Relaxed structures: HfAu6In

One point defect at a time was put into HfAu6In: Au-on-In antisite; Au vacancy (next to 8 Au, 1 Hf and 3 In). The perfect cell has 32 atoms. Its lattice was held, and the atoms relaxed.

HfAu6In (C2/m), relaxed in r2SCAN:
{"group": "C2/m", "cell": {"a": 9.283, "b": 4.186, "c": 8.31, "beta": 115.66}, "sites": [["Au", "4i", 0.0027, 0.5, 0.248], ["Au", "4i", 0.2451, 0.5, 0.1175], ["Au", "4i", 0.2452, 0, 0.3663], ["Hf", "2a", 0, 0, 0], ["In", "2c", 0, 0, 0.5]]}

HfAu6In (C2/m), relaxed in PBEsol:
{"group": "C2/m", "cell": {"a": 9.222, "b": 4.16, "c": 8.218, "beta": 115.8}, "sites": [["Au", "4i", 0.0026, 0.5, 0.2486], ["Au", "4i", 0.2455, 0.5, 0.1181], ["Au", "4i", 0.2458, 0, 0.3673], ["Hf", "2a", 0, 0, 0], ["In", "2c", 0, 0, 0.5]]}

A neutral Au-on-In antisite in HfAu6In (C2/m), 32-atom cell, relaxed in r2SCAN:
{"group": "C2/m", "cell": {"a": 16.621, "b": 8.372, "c": 9.283, "beta": 115.66}, "sites": [["Au", "2b", 0, 0.5, 0], ["Au", "4i", 0.0664, 0.5, 0.7571], ["Au", "4i", 0.0665, 0, 0.7545], ["Au", "4i", 0.1263, 0, 0.497], ["Au", "4i", 0.1264, 0.5, 0.4999], ["Au", "4i", 0.19, 0.5, 0.2536], ["Au", "4i", 0.1907, 0, 0.2538], ["Au", "8j", 0.0665, 0.2522, 0.2547], ["Au", "8j", 0.1258, 0.2503, 0.9981], ["Au", "8j", 0.1913, 0.2493, 0.7556], ["Hf", "4f", 0.25, 0.25, 0.5], ["Hf", "4i", 0.2499, 0.5, 0.9994], ["In", "2a", 0, 0, 0], ["In", "4h", 0, 0.251, 0.5]]}

A neutral Au-on-In antisite in HfAu6In (C2/m), 32-atom cell, relaxed in PBEsol:
{"group": "C2/m", "cell": {"a": 16.435, "b": 8.32, "c": 9.222, "beta": 115.8}, "sites": [["Au", "2a", 0, 0, 0], ["Au", "4i", 0.0655, 0, 0.7565], ["Au", "4i", 0.0659, 0.5, 0.7544], ["Au", "4i", 0.1263, 0.5, 0.4975], ["Au", "4i", 0.1263, 0, 0.501], ["Au", "4i", 0.1896, 0, 0.2534], ["Au", "4i", 0.1903, 0.5, 0.2537], ["Au", "8j", 0.0659, 0.2474, 0.2541], ["Au", "8j", 0.1257, 0.2496, 0.9988], ["Au", "8j", 0.1909, 0.2507, 0.7554], ["Hf", "4f", 0.25, 0.25, 0.5], ["Hf", "4i", 0.2498, 0, 0.9994], ["In", "2b", 0, 0.5, 0], ["In", "4h", 0, 0.2493, 0.5]]}

A neutral Au vacancy (next to 8 Au, 1 Hf and 3 In) in HfAu6In (C2/m), 32-atom cell, relaxed in r2SCAN:
31
Lattice="0 8.372 0 3.5959 4.186 -7.4922 -9.2826 0 0.0028" pbc="T T T"
Hf -5.686 4.186 -7.485
Hf -1.058 6.273 -7.486
Hf -5.689 8.372 -7.465
Hf -1.058 10.471 -7.486
Au 0.804 4.186 -6.603
Au -3.851 6.227 -6.572
Au 0.803 8.372 -6.597
Au -3.851 10.517 -6.572
Au -1.947 4.186 -5.607
Au -6.512 6.21 -5.617
Au -1.933 8.372 -5.636
Au -6.512 10.534 -5.617
Au -0.088 6.271 -4.747
Au -4.736 8.372 -4.745
Au -0.088 10.473 -4.747
In -2.912 2.176 -3.785
In -7.306 4.186 -3.777
In -2.912 6.196 -3.785
In 1.774 8.372 -3.776
Au -5.586 2.114 -2.762
Au -0.879 4.186 -2.755
Au -5.586 6.258 -2.762
Au -1.022 8.372 -2.754
Au 0.874 2.085 -1.859
Au -3.758 4.186 -1.864
Au 0.874 6.287 -1.859
Au -3.787 8.372 -1.854
Au -1.855 2.105 -0.875
Au -6.506 4.186 -0.868
Au -1.855 6.267 -0.875
Au -6.509 8.372 -0.88

A neutral Au vacancy (next to 8 Au, 1 Hf and 3 In) in HfAu6In (C2/m), 32-atom cell, relaxed in PBEsol:
31
Lattice="0 8.3195 0 3.5733 4.1598 -7.4 -9.2216 0 0.0042" pbc="T T T"
Hf -5.645 4.16 -7.383
Hf -1.048 6.235 -7.392
Hf -5.651 8.32 -7.376
Hf -1.048 10.404 -7.392
Au 0.805 4.16 -6.516
Au -3.825 6.197 -6.492
Au 0.796 8.32 -6.51
Au -3.825 10.442 -6.492
Au -1.921 8.32 -5.557
Au -1.937 4.16 -5.543
Au -6.481 6.191 -5.549
Au -6.481 10.448 -5.549
Au -0.088 6.228 -4.675
Au -4.698 8.32 -4.674
Au -0.088 10.411 -4.675
In -2.892 2.162 -3.737
In -7.26 4.16 -3.734
In -2.892 6.158 -3.737
In 1.768 8.32 -3.723
Au -5.551 2.096 -2.729
Au -0.886 4.16 -2.728
Au -5.551 6.224 -2.729
Au -1.002 8.32 -2.722
Au 0.873 2.077 -1.841
Au -3.732 4.16 -1.841
Au 0.873 6.243 -1.841
Au -3.754 8.32 -1.833
Au -1.844 2.089 -0.872
Au -6.459 4.16 -0.864
Au -1.844 6.23 -0.872
Au -6.466 8.32 -0.87
